Relaxed structures: PdTeSe

Films of PdTeSe with (11-20) faces were cut to different thicknesses. Each has the bulk's composition, and bare surfaces. The in-plane lattice was held at the bulk's, and all atoms relaxed.

PdTeSe (P3m1), relaxed in r2SCAN (VASP):
{"group": "P3m1", "cell": {"a": 3.923, "c": 5.075}, "sites": [["Pd", "1b", "1/3", "2/3", 0.9907], ["Se", "1a", 0, 0, 0.7417], ["Te", "1c", "2/3", "1/3", 0.2676]]}

The (11-20) surface of PdTeSe (P3m1), 3.9 Å film, relaxed in r2SCAN (VASP):
6
Lattice="5.0751 0 0 0 6.7944 0 0 0 14.9658" pbc="T T F"
Se 1.551 5.098 6.216
Te 3.408 1.697 7.035
Pd 0.116 0 7.487
Pd 0.116 3.397 7.479
Te 3.408 5.094 7.931
Se 1.551 1.7 8.75

The (11-20) surface of PdTeSe (P3m1), 5.9 Å film, relaxed in r2SCAN (VASP):
9
Lattice="5.0751 0 0 0 6.7944 0 0 0 16.9317" pbc="T T F"
Te 3.677 1.288 6.629
Pd 0.05 3.412 6.742
Se 1.307 5.51 6.679
Se 1.639 2.13 8.466
Te 3.497 4.644 8.466
Pd 0.02 6.778 8.466
Pd 0.05 3.412 10.189
Te 3.677 1.288 10.302
Se 1.307 5.51 10.253

The (11-20) surface of PdTeSe (P3m1), 5.9 Å film, relaxed in PBEsol (VASP):
9
Lattice="4.8671 0 0 0 6.7561 0 0 0 16.9317" pbc="T T F"
Te 3.512 1.259 6.616
Pd 0.069 3.39 6.691
Se 1.276 5.504 6.673
Se 1.509 2.144 8.466
Te 3.353 4.587 8.466
Pd 0.026 6.744 8.466
Pd 0.069 3.39 10.241
Te 3.512 1.259 10.315
Se 1.276 5.504 10.258

The (11-20) surface of PdTeSe (P3m1), 7.9 Å film, relaxed in r2SCAN (VASP):
12
Lattice="5.0751 0 0 0 6.7944 0 0 0 18.8975" pbc="T T F"
Te 4.203 1 6.277
Se 0.896 5.824 6.376
Pd 0.093 3.426 6.718
Te 3.563 4.547 8.514
Se 1.4 2.204 8.575
Pd 5.071 6.779 8.562
Pd 5.071 3.382 10.335
Se 1.4 5.601 10.323
Te 3.563 1.15 10.384
Pd 0.093 0.029 12.18
Se 0.896 2.426 12.522
Te 4.203 4.398 12.621

The (11-20) surface of PdTeSe (P3m1), 7.9 Å film, relaxed in PBEsol (VASP):
12
Lattice="4.8671 0 0 0 6.7561 0 0 0 18.8975" pbc="T T F"
Te 3.937 1.016 6.36
Se 0.927 5.759 6.444
Pd 0.091 3.411 6.69
Se 1.365 2.188 8.547
Te 3.4 4.528 8.501
Pd 0.015 6.743 8.572
Pd 0.015 3.365 10.325
Te 3.4 1.15 10.396
Se 1.365 5.566 10.351
Pd 0.091 0.033 12.207
Se 0.927 2.381 12.454
Te 3.937 4.394 12.537

The (11-20) surface of PdTeSe (P3m1), 9.8 Å film, relaxed in r2SCAN (VASP):
15
Lattice="5.0751 0 0 0 6.7944 0 0 0 20.8633" pbc="T T F"
Te 3.632 1.334 6.644
Se 1.4 5.445 6.71
Pd 0.042 3.414 6.962
Se 1.658 1.985 8.236
Te 3.457 4.737 8.407
Pd 0.044 6.79 8.402
Te 3.854 1.198 10.432
Pd 4.993 3.508 10.432
Se 1.137 5.64 10.432
Te 3.457 4.737 12.457
Pd 0.044 6.79 12.462
Se 1.658 1.985 12.627
Pd 0.042 3.414 13.902
Te 3.632 1.334 14.22
Se 1.4 5.445 14.153

The (11-20) surface of PdTeSe (P3m1), 9.8 Å film, relaxed in PBEsol (VASP):
15
Lattice="4.8671 0 0 0 6.7561 0 0 0 20.8633" pbc="T T F"
Te 3.445 1.336 6.708
Se 1.379 5.453 6.719
Pd 0.067 3.407 6.892
Se 1.5 2.046 8.441
Te 3.33 4.661 8.448
Pd 0.04 6.74 8.439
Te 3.604 1.173 10.432
Pd 0.029 3.395 10.432
Se 1.179 5.572 10.432
Se 1.5 2.046 12.422
Te 3.33 4.661 12.415
Pd 0.04 6.74 12.424
Pd 0.067 3.407 13.972
Se 1.379 5.453 14.144
Te 3.445 1.336 14.156
